Relaxed structures: Ba5Bi2OTe

In Ba5Bi2OTe, one Te atom in 4 was replaced by P or I. All runs used one cell of 36 atoms, in which the atoms and the lattice relaxed.

Ba5Bi2OTe (P4/mmm), relaxed in r2SCAN:
{"group": "P4/mmm", "cell": {"a": 5.256, "c": 12.904}, "sites": [["Ba", "1a", 0, 0, 0], ["Ba", "2e", 0, 0.5, 0.5], ["Ba", "2h", 0.5, 0.5, 0.2611], ["Bi", "2g", 0, 0, 0.2953], ["O", "1d", 0.5, 0.5, 0.5], ["Te", "1c", 0.5, 0.5, 0]]}

P substituting for Te in Ba5Bi2OTe (P4/mmm), 1 in 4, relaxed in r2SCAN:
{"group": "I4/mmm", "cell": {"a": 10.419, "c": 26.055}, "sites": [["Ba", "4e", 0, 0, 0.1297], ["Ba", "4e", 0, 0, 0.3836], ["Ba", "8g", 0, 0.5, 0.1299], ["Ba", "8h", 0.2384, 0.2384, 0.5], ["Ba", "16n", 0, 0.248, 0.2499], ["Bi", "16m", 0.247, 0.247, 0.3519], ["O", "4d", 0, 0.5, 0.25], ["O", "4e", 0, 0, 0.2335], ["P", "2b", 0, 0, 0.5], ["Te", "2a", 0, 0, 0], ["Te", "4c", 0, 0.5, 0]]}

P substituting for Te in Ba5Bi2OTe (P4/mmm), 1 in 4, relaxed in PBEsol:
{"group": "I4/mmm", "cell": {"a": 10.266, "c": 25.672}, "sites": [["Ba", "4e", 0, 0, 0.1297], ["Ba", "4e", 0, 0, 0.3834], ["Ba", "8g", 0, 0.5, 0.13], ["Ba", "8h", 0.2388, 0.2388, 0.5], ["Ba", "16n", 0, 0.2479, 0.2502], ["Bi", "16m", 0.2472, 0.2472, 0.3523], ["O", "4d", 0, 0.5, 0.25], ["O", "4e", 0, 0, 0.2327], ["P", "2b", 0, 0, 0.5], ["Te", "2a", 0, 0, 0], ["Te", "4c", 0, 0.5, 0]]}

I substituting for Te in Ba5Bi2OTe (P4/mmm), 1 in 4, relaxed in r2SCAN:
{"group": "I4/mmm", "cell": {"a": 10.511, "c": 25.82}, "sites": [["Ba", "4e", 0, 0, 0.1288], ["Ba", "4e", 0, 0, 0.3648], ["Ba", "8g", 0, 0.5, 0.1298], ["Ba", "8h", 0.2414, 0.2414, 0], ["Ba", "16n", 0, 0.2508, 0.2499], ["Bi", "16m", 0.2487, 0.2487, 0.1472], ["I", "2b", 0, 0, 0.5], ["O", "4d", 0, 0.5, 0.25], ["O", "4e", 0, 0, 0.2602], ["Te", "2a", 0, 0, 0], ["Te", "4c", 0, 0.5, 0]]}

I substituting for Te in Ba5Bi2OTe (P4/mmm), 1 in 4, relaxed in PBEsol:
{"group": "I4/mmm", "cell": {"a": 10.358, "c": 25.42}, "sites": [["Ba", "4e", 0, 0, 0.1288], ["Ba", "4e", 0, 0, 0.3651], ["Ba", "8g", 0, 0.5, 0.1301], ["Ba", "8h", 0.2418, 0.2418, 0], ["Ba", "16n", 0, 0.2507, 0.2497], ["Bi", "16m", 0.2487, 0.2487, 0.1467], ["I", "2b", 0, 0, 0.5], ["O", "4d", 0, 0.5, 0.25], ["O", "4e", 0, 0, 0.2611], ["Te", "2a", 0, 0, 0], ["Te", "4c", 0, 0.5, 0]]}
